Relaxed structures: CaPdCuGe2

In CaPdCuGe2, every Pd atom was replaced by Zn, Pt or Au. Each began in the structure of CaPdCuGe2, and the atoms and the lattice relaxed within its symmetry.

CaPdCuGe2 (I-4m2), relaxed in PBEsol (our DFT code):
{"group": "I-4m2", "cell": {"a": 4.196, "c": 10.083}, "sites": [["Ca", "2a", 0, 0, 0], ["Cu", "2d", 0, 0.5, 0.75], ["Ge", "4e", 0, 0, 0.3769], ["Pd", "2c", 0, 0.5, 0.25]]}

CaPdCuGe2 (I-4m2), relaxed in LDA (VASP):
{"group": "I-4m2", "cell": {"a": 4.157, "c": 10.022}, "sites": [["Ca", "2a", 0, 0, 0], ["Cu", "2d", 0, 0.5, 0.75], ["Ge", "4e", 0, 0, 0.3769], ["Pd", "2c", 0, 0.5, 0.25]]}

CaPdCuGe2 (I-4m2), relaxed in MS-PBEl (VASP):
{"group": "I-4m2", "cell": {"a": 4.26, "c": 10.065}, "sites": [["Ca", "2a", 0, 0, 0], ["Cu", "2d", 0, 0.5, 0.75], ["Ge", "4e", 0, 0, 0.3739], ["Pd", "2c", 0, 0.5, 0.25]]}

CaPdCuGe2 (I-4m2), relaxed in LAK (VASP):
{"group": "I-4m2", "cell": {"a": 4.276, "c": 10.326}, "sites": [["Ca", "2a", 0, 0, 0], ["Cu", "2d", 0, 0.5, 0.75], ["Ge", "4e", 0, 0, 0.3788], ["Pd", "2c", 0, 0.5, 0.25]]}

CaZnCuGe2 (I-4m2), relaxed in LDA (VASP):
{"group": "I-4m2", "cell": {"a": 4.053, "c": 10.43}, "sites": [["Ca", "2a", 0, 0, 0], ["Cu", "2d", 0, 0.5, 0.75], ["Ge", "4e", 0, 0, 0.3827], ["Zn", "2c", 0, 0.5, 0.25]]}

CaZnCuGe2 (I-4m2), relaxed in MS-PBEl (VASP):
{"group": "I-4m2", "cell": {"a": 4.156, "c": 10.53}, "sites": [["Ca", "2a", 0, 0, 0], ["Cu", "2d", 0, 0.5, 0.75], ["Ge", "4e", 0, 0, 0.3814], ["Zn", "2c", 0, 0.5, 0.25]]}

CaZnCuGe2 (I-4m2), relaxed in LAK (VASP):
{"group": "I-4m2", "cell": {"a": 4.175, "c": 10.735}, "sites": [["Ca", "2a", 0, 0, 0], ["Cu", "2d", 0, 0.5, 0.75], ["Ge", "4e", 0, 0, 0.384], ["Zn", "2c", 0, 0.5, 0.25]]}

CaPtCuGe2 (I-4m2), relaxed in LDA (VASP):
{"group": "I-4m2", "cell": {"a": 4.153, "c": 10.133}, "sites": [["Ca", "2a", 0, 0, 0], ["Cu", "2d", 0, 0.5, 0.75], ["Ge", "4e", 0, 0, 0.3776], ["Pt", "2c", 0, 0.5, 0.25]]}

CaPtCuGe2 (I-4m2), relaxed in MS-PBEl (VASP):
{"group": "I-4m2", "cell": {"a": 4.249, "c": 10.132}, "sites": [["Ca", "2a", 0, 0, 0], ["Cu", "2d", 0, 0.5, 0.75], ["Ge", "4e", 0, 0, 0.374], ["Pt", "2c", 0, 0.5, 0.25]]}

CaPtCuGe2 (I-4m2), relaxed in LAK (VASP):
{"group": "I-4m2", "cell": {"a": 4.263, "c": 10.318}, "sites": [["Ca", "2a", 0, 0, 0], ["Cu", "2d", 0, 0.5, 0.75], ["Ge", "4e", 0, 0, 0.3769], ["Pt", "2c", 0, 0.5, 0.25]]}

CaAuCuGe2 (I-4m2), relaxed in LDA (VASP):
{"group": "I-4m2", "cell": {"a": 4.192, "c": 10.291}, "sites": [["Au", "2c", 0, 0.5, 0.25], ["Ca", "2a", 0, 0, 0], ["Cu", "2d", 0, 0.5, 0.75], ["Ge", "4e", 0, 0, 0.3819]]}

CaAuCuGe2 (I-4m2), relaxed in MS-PBEl (VASP):
{"group": "I-4m2", "cell": {"a": 4.282, "c": 10.318}, "sites": [["Au", "2c", 0, 0.5, 0.25], ["Ca", "2a", 0, 0, 0], ["Cu", "2d", 0, 0.5, 0.75], ["Ge", "4e", 0, 0, 0.3796]]}

CaAuCuGe2 (I-4m2), relaxed in LAK (VASP):
{"group": "I-4m2", "cell": {"a": 4.314, "c": 10.572}, "sites": [["Au", "2c", 0, 0.5, 0.25], ["Ca", "2a", 0, 0, 0], ["Cu", "2d", 0, 0.5, 0.75], ["Ge", "4e", 0, 0, 0.3831]]}
